Computed properties of Ge4AsP3 (I4mm)

Ge4AsP3 was modelled from GeP (I4mm) by replacing 25% of the P by As in an ordered pattern.

Method
We optimised the atoms and lattice with plane-wave r2SCAN in our DFT code, keeping the symmetry. For comparison we relaxed it with PBEsol (our DFT code), the machine-learned potential SevenNet-0 and LDA (GPAW).

Computing times, on virtual CPUs of a shared Intel Xeon server
Method | k-points | One run
r2SCAN (our DFT code) | 7×7×7 | 2.5 min on 1 CPU
PBEsol (our DFT code) | 7×7×7 | 76 s on 1 CPU
LDA (GPAW) | 7×7×7 | not given
r2SCAN (our DFT code, second run) | 7×7×7 | 1.9 min on 1 CPU
SevenNet-0 | n/a | under 1 s on 1 CPU
One run is the wall time to compute the 8-atom cell from scratch, at fixed geometry with those k-points, plus any analysis of its bands, orbitals and charges, which differs between methods.

The formation energy's elemental references include orthorhombic P. The density of states is a broadened average over interpolated bands, and can be 20% or more from the value at the Fermi level itself.

Structure
The crystal is tetragonal (I4mm). Its primitive cell in POSCAR format:
Ge4AsP3
1.0
3.5816 -3.5816 0
3.5816 3.5816 0
-3.5816 0 5.759
As P Ge
1 3 4
Direct
0.2061 0.2061 0.4122
0.4587 0.9587 0.9175
0.7103 0.7103 0.4205
0.9587 0.4587 0.9175
0.9915 0.9915 0.9831
0.2525 0.7525 0.505
0.5026 0.5026 0.0052
0.7525 0.2525 0.505

Properties
Property | r2SCAN | PBEsol | SevenNet-0 | LDA
Formation energy (eV/atom) | 0.088 | −0.003 | 0.006 | n/a
Volume per atom (Å³) | 18.47 | 18.06 | 19.57 | 17.75
Bulk modulus (GPa) | n/a | 84 | 67 | n/a
Density of states within 0.4 eV of E_F (states/eV per atom) | 0.21 | 0.24 | n/a | 0.23
Shear modulus (GPa) | n/a | 58 | 18 | n/a
Debye temperature from elasticity (K) | n/a | 417 | 242 | n/a

It has no band gap in r2SCAN, and the states at the Fermi level are mainly Ge p and P p.

Stability
At 0 K, r2SCAN finds no imaginary vibration at the zone centre. In r2SCAN it is unstable against its elements.